Crystal record: Ta3Nb3C2N4 (Pm)

The starting structure is that of TaN (P-62m), with 1/2 of the Ta replaced by Nb and 1/3 of the N replaced by C in one ordered arrangement.

VASP relaxed the cell in PBE, with PBE PAW potentials (C, N, Nb_sv, Ta_pv), a 520 eV cutoff, Gaussian smearing of 0.1 eV. A copy was also relaxed with the machine-learned potential PET-OMat-S.

Computing times, on virtual CPUs of a shared server
Method | k-points | One run
PBE (VASP) | 7×5×7 | 7.1 min on 2 CPUs
SCAN (VASP) | 7×5×7 | 3.8 min on 12 CPUs
PET-OMat-S | n/a | under 1 s on 1 CPU
One run is the wall time to compute the 12-atom cell from scratch, at fixed geometry with those k-points, plus any analysis of its bands, orbitals and charges, which differs between methods.

The density of states is a broadened average over interpolated bands, and can be 20% or more from the value at the Fermi level itself. The formation energy's elemental references include diamond-cubic C.

The crystal is monoclinic (Pm). Its primitive cell in fractional coordinates:
a, b, c = 5.223, 5.868, 5.3 Å; α, β, γ = 90°, 119.46°, 90°
C 0.3917 0 0.0008
C 0.3931 0.5 0.0007
N 0.6142 0 0.6092
N 0.0005 0 0.3895
N 0.6122 0.5 0.6075
N 0.0002 0.5 0.3912
Nb 0.3349 0.7495 0.6685
Nb 0.9927 0.5 0.0001
Nb 0.3349 0.2505 0.6685
Ta 0.9925 0 0.0001
Ta 0.6665 0.7495 0.3319
Ta 0.6665 0.2505 0.3319

Property | PBE | PET-OMat-S
Formation energy (eV/atom) | −0.891 | −0.844
Bulk modulus (GPa) | n/a | 283
Density of states within 0.4 eV of E_F (states/eV per atom) | 0.25 | n/a

At 0 K, PET-OMat-S finds no imaginary vibration in a supercell of 48 atoms.